Relaxed structures: Pt10Se15STe4

A second S atom was put on Se sites at different distances from the first, in S-doped Pt5Se8Te2. All runs used one cell of 30 atoms, in which the atoms and the lattice relaxed.

Pt10Se15STe4 (P1), relaxed in r2SCAN+D3(BJ):
30
Lattice="-0.0004 7.5697 0.0006 2.9157 -0.0007 -7.9015 -8.1675 -1.8924 -7.2868" pbc="T T T"
Se -4.272 0.002 -11.122
Se -4.267 3.783 -11.141
Pt -2.65 1.89 -10.614
Pt -2.654 5.678 -10.616
Te -0.899 -0.004 -10.082
Te -0.902 3.786 -10.084
Se -6.962 1.9 -9.501
Se -6.961 5.67 -9.501
Pt -5.424 0 -8.9
Pt -5.396 3.784 -8.908
Se 1.353 1.892 -8.491
Se 1.406 5.677 -8.454
Se -3.829 1.886 -8.347
Se -3.83 5.682 -8.347
Pt -8.145 -1.868 -7.293
Pt -8.145 1.868 -7.292
S -6.668 -0.001 -6.823
Se -1.428 -0.006 -6.818
Se -1.431 3.79 -6.819
Se -6.598 3.784 -6.699
Pt 0.147 1.893 -6.278
Pt 0.162 5.676 -6.269
Se 1.726 0.012 -5.704
Se 1.727 3.771 -5.703
Te -4.365 1.885 -5.099
Te -4.366 5.685 -5.099
Pt -2.603 -0.001 -4.557
Pt -2.615 3.786 -4.561
Se -0.988 1.897 -4.041
Se -0.989 5.672 -4.039

Pt10Se15STe4 (P1), relaxed in rVV10:
30
Lattice="0.0004 7.7543 0.0008 3.0655 -0.0007 -7.956 -8.2267 -1.9398 -7.2041" pbc="T T T"
Se -4.236 0.001 -11.161
Se -4.224 3.875 -11.188
Pt -2.581 1.935 -10.638
Pt -2.585 5.817 -10.639
Te -0.804 -0.004 -10.061
Te -0.807 3.877 -10.063
Se -7.013 1.945 -9.488
Se -7.011 5.807 -9.487
Pt -5.432 -0.002 -8.891
Pt -5.403 3.875 -8.905
Se 1.46 1.94 -8.524
Se 1.52 5.816 -8.486
Se -3.798 1.931 -8.335
Se -3.797 5.818 -8.335
Pt -8.199 -1.912 -7.208
Pt -8.198 1.91 -7.208
S -6.682 -0.002 -6.761
Se -1.366 -0.005 -6.802
Se -1.369 3.883 -6.802
Se -6.607 3.875 -6.636
Pt 0.246 1.939 -6.252
Pt 0.262 5.815 -6.244
Se 1.869 0.013 -5.687
Se 1.87 3.863 -5.686
Te -4.373 1.932 -5.096
Te -4.374 5.823 -5.095
Pt -2.587 -0.001 -4.51
Pt -2.598 3.877 -4.513
Se -0.944 1.942 -3.968
Se -0.943 5.81 -3.967

Pt5Se7STe2 (P-1), close pair, relaxed in r2SCAN+D3(BJ):
{"group": "P-1", "cell": {"a": 7.548, "b": 8.426, "c": 11.113, "alpha": 68.56, "beta": 80.23, "gamma": 90.0}, "sites": [["Pt", "2i", 0.0495, 0.3859, 0.8021], ["Pt", "2i", 0.1509, 0.2145, 0.3957], ["Pt", "2i", 0.2438, 0, 0], ["Pt", "2i", 0.349, 0.7859, 0.6035], ["Pt", "2i", 0.4505, 0.6114, 0.1985], ["S", "2i", 0.0388, 0.0828, 0.8452], ["Se", "2i", 0.0576, 0.6953, 0.7709], ["Se", "2i", 0.1591, 0.5311, 0.3634], ["Se", "2i", 0.2408, 0.6886, 0.0341], ["Se", "2i", 0.2578, 0.3113, 0.9659], ["Se", "2i", 0.3409, 0.469, 0.6364], ["Se", "2i", 0.4431, 0.3021, 0.2289], ["Se", "2i", 0.4601, 0.9239, 0.1595], ["Te", "2i", 0.1434, 0.8858, 0.4236], ["Te", "2i", 0.3553, 0.114, 0.5761]]}

Pt5Se7STe2 (P-1), close pair, relaxed in rVV10:
{"group": "P-1", "cell": {"a": 7.731, "b": 8.526, "c": 11.095, "alpha": 110.04, "beta": 100.03, "gamma": 90.0}, "sites": [["Pt", "2i", 0.0488, 0.8912, 0.1951], ["Pt", "2i", 0.1516, 0.7122, 0.6057], ["Pt", "2i", 0.2568, 0.5, 0], ["Pt", "2i", 0.3486, 0.2873, 0.3935], ["Pt", "2i", 0.4511, 0.112, 0.8053], ["S", "2i", 0.4606, 0.4148, 0.8432], ["Se", "2i", 0.0404, 0.5785, 0.1614], ["Se", "2i", 0.0558, 0.2035, 0.2247], ["Se", "2i", 0.159, 0.0295, 0.6371], ["Se", "2i", 0.2436, 0.1872, 0.9718], ["Se", "2i", 0.2578, 0.8128, 0.0282], ["Se", "2i", 0.3408, 0.9703, 0.3627], ["Se", "2i", 0.4435, 0.8, 0.7753], ["Te", "2i", 0.1449, 0.3814, 0.5764], ["Te", "2i", 0.3564, 0.6187, 0.4233]]}

Pt5Se7STe2 (P1), middle pair, relaxed in r2SCAN+D3(BJ):
30
Lattice="-0.0007 7.5503 -0.0001 2.9045 -0.0002 -7.8752 -8.1738 -1.8867 -7.2783" pbc="T T T"
Se -4.287 -0.004 -11.122
Se -4.283 3.781 -11.142
Pt -2.691 1.886 -10.574
Pt -2.669 5.665 -10.593
Te -0.926 0.003 -10.032
Te -0.927 3.773 -10.035
Se -6.978 1.896 -9.502
Se -6.929 5.656 -9.468
Pt -5.415 0.023 -8.894
Pt -5.388 3.753 -8.903
Se 1.349 1.884 -8.468
S -3.911 1.884 -8.436
Se 1.4 5.667 -8.431
Se -3.828 5.669 -8.326
Pt -8.135 -1.862 -7.279
Pt -8.147 1.865 -7.287
S -6.658 0.012 -6.811
Se -1.443 -0.003 -6.793
Se -1.445 3.779 -6.796
Se -6.587 3.765 -6.689
Pt 0.139 1.888 -6.256
Pt 0.149 5.663 -6.247
Se 1.717 0.011 -5.681
Se 1.718 3.764 -5.682
Te -4.374 1.881 -5.074
Te -4.366 5.67 -5.092
Pt -2.61 0.001 -4.53
Pt -2.62 3.774 -4.536
Se -0.991 1.891 -4.016
Se -0.993 5.659 -4.014

Pt5Se7STe2 (P1), middle pair, relaxed in rVV10:
30
Lattice="-0.0003 7.7324 -0.0004 3.0509 0.0003 -7.9288 -8.2359 -1.9324 -7.1987" pbc="T T T"
Se -4.254 -0.004 -11.162
Se -4.244 3.873 -11.19
Pt -2.628 1.931 -10.595
Pt -2.603 5.802 -10.617
Te -0.834 0.003 -10.013
Te -0.837 3.863 -10.017
Se -7.033 1.941 -9.491
Se -6.976 5.792 -9.455
Pt -5.423 0.024 -8.887
Pt -5.394 3.841 -8.901
Se 1.453 1.931 -8.502
Se 1.511 5.804 -8.462
S -3.888 1.93 -8.428
Se -3.795 5.803 -8.314
Pt -8.19 -1.905 -7.197
Pt -8.204 1.907 -7.205
S -6.676 0.012 -6.751
Se -1.383 -0.003 -6.779
Se -1.385 3.872 -6.783
Se -6.6 3.854 -6.628
Pt 0.234 1.935 -6.231
Pt 0.246 5.8 -6.221
Se 1.856 0.013 -5.664
Se 1.857 3.855 -5.664
Te -4.389 1.926 -5.074
Te -4.377 5.807 -5.091
Pt -2.598 0.002 -4.487
Pt -2.609 3.864 -4.492
Se -0.952 1.936 -3.946
Se -0.952 5.795 -3.942

Pt5Se7STe2 (P-1), far pair, relaxed in r2SCAN+D3(BJ):
{"group": "P-1", "cell": {"a": 7.544, "b": 8.427, "c": 11.135, "alpha": 68.51, "beta": 80.24, "gamma": 89.98}, "sites": [["Pt", "1a", 0, 0, 0], ["Pt", "1d", 0.5, 0, 0], ["Pt", "2i", 0.0985, 0.7853, 0.6049], ["Pt", "2i", 0.2011, 0.6148, 0.1961], ["Pt", "2i", 0.3001, 0.389, 0.7998], ["Pt", "2i", 0.4004, 0.2141, 0.3968], ["S", "2i", 0.2129, 0.9187, 0.1484], ["Se", "2i", 0.0112, 0.3114, 0.9657], ["Se", "2i", 0.0892, 0.4688, 0.637], ["Se", "2i", 0.1936, 0.3046, 0.2291], ["Se", "2i", 0.2914, 0.077, 0.8346], ["Se", "2i", 0.3082, 0.6977, 0.771], ["Se", "2i", 0.4075, 0.5312, 0.3635], ["Se", "2i", 0.4943, 0.6887, 0.0342], ["Te", "2i", 0.1045, 0.1142, 0.5762], ["Te", "2i", 0.3927, 0.8858, 0.4243]]}

Pt5Se7STe2 (P-1), far pair, relaxed in rVV10:
{"group": "P-1", "cell": {"a": 7.726, "b": 8.526, "c": 11.119, "alpha": 69.92, "beta": 79.98, "gamma": 89.98}, "sites": [["Pt", "1a", 0, 0, 0], ["Pt", "1d", 0.5, 0, 0], ["Pt", "2i", 0.0978, 0.787, 0.6071], ["Pt", "2i", 0.2018, 0.6129, 0.1927], ["Pt", "2i", 0.2994, 0.3917, 0.8033], ["Pt", "2i", 0.4009, 0.2122, 0.3945], ["S", "2i", 0.2125, 0.9167, 0.1496], ["Se", "2i", 0.0099, 0.3127, 0.9715], ["Se", "2i", 0.0894, 0.4701, 0.6377], ["Se", "2i", 0.1947, 0.3002, 0.2247], ["Se", "2i", 0.2923, 0.0796, 0.8321], ["Se", "2i", 0.3069, 0.7035, 0.7752], ["Se", "2i", 0.4078, 0.5298, 0.3626], ["Se", "2i", 0.4957, 0.6873, 0.0282], ["Te", "2i", 0.1044, 0.1187, 0.5765], ["Te", "2i", 0.3929, 0.8811, 0.4241]]}
